Computed properties of KSnP (P3m1)

KSnP was derived from NaSnP (P3m1) by replacing Na by K.

We optimised the atoms and lattice with plane-wave r2SCAN in VASP, keeping the symmetry. We then ran the hybrid HSE06 (VASP) on the result.

Computing times, on virtual CPUs of a shared Intel Xeon server
Method | k-points | One run
r2SCAN (VASP) | 9×9×5 | 1.9 min on 1 CPU
ωB97X (VASP) | 5×5×3 | 4.9 min on 1 CPU
HSE06 (VASP) | 5×5×3 | 3.1 min on 1 CPU
RPA@r2SCAN (VASP) | n/a | 50 min on 8 CPUs
One run is the wall time to compute the 3-atom cell from scratch, at fixed geometry with those k-points, plus any analysis of its bands, orbitals and charges, which differs between methods. The RPA's time for a cell covers about twenty starts of its program, on the primitive cell and several k-meshes, which count as one run.

The formation energy's elemental references include orthorhombic P. A mobility here is the drift mobility that phonons alone allow, with no impurities, defects or alloy disorder; a Hall mobility can be 0.6 to 2 times that. It is from the Boltzmann equation at the r2SCAN geometry, with bands fitted to a separate HSE06 run and spin–orbit coupling added. The phonons and couplings are PBEsol's, as the program for them takes no meta-GGA. The phonons are adjusted to match the speeds of sound and zone-centre vibrations of r2SCAN (VASP), and PBEsol's permittivity is lowered by a rule tuned to measured ones. In tests with r2SCAN the mobility was 0.7 to 1.2 times the highest measured one for the purest crystals (Si, Ge, GaAs and InP). Across 33 crystals this ratio was typically 1.3, as it was with PBEsol, and between 0.8 and 5 in four cases out of five. A change of under about 10% can be numerical. For electrons, two kinds of valley lie so close in energy that HSE06's usual error could change the mobility greatly.

The crystal is trigonal, P3m1 (No. 156), with a = 4.000 Å, c = 6.451 Å. Its sites are K 1a (0, 0, 0.007); P 1c (2/3, 1/3, 0.661); Sn 1b (1/3, 2/3, 0.464).

At 0 K, r2SCAN finds no imaginary vibration at the zone centre. The RPA's numerical error is about 5 meV per atom in a crystal with a clear gap and 15 in one without, or at times three times that, so it doesn't resolve smaller differences. In RPA@r2SCAN (VASP), at the r2SCAN geometry, this crystal's formation energy from the elements is −0.429 eV/atom.

Band gap (eV): r2SCAN gives 1.24, HSE06 gives 1.47
Formation energy (eV/atom): r2SCAN gives −0.439
Volume per atom (Å³): r2SCAN gives 29.80
Electron mobility at 300 K (mean over directions), in cm²/(V s): r2SCAN gives 271

In r2SCAN the valence edge is mainly P p and Sn p; the conduction edge is mainly P s, Sn s and Sn p. ωB97X typically makes a semiconductor's gap 4.2 eV too wide. The hybrid ωB97X in the program VASP disagrees on the band gap, giving 5.71 eV. All-electron WC in the program FLEUR disagrees on the band gap, giving 0.80 eV.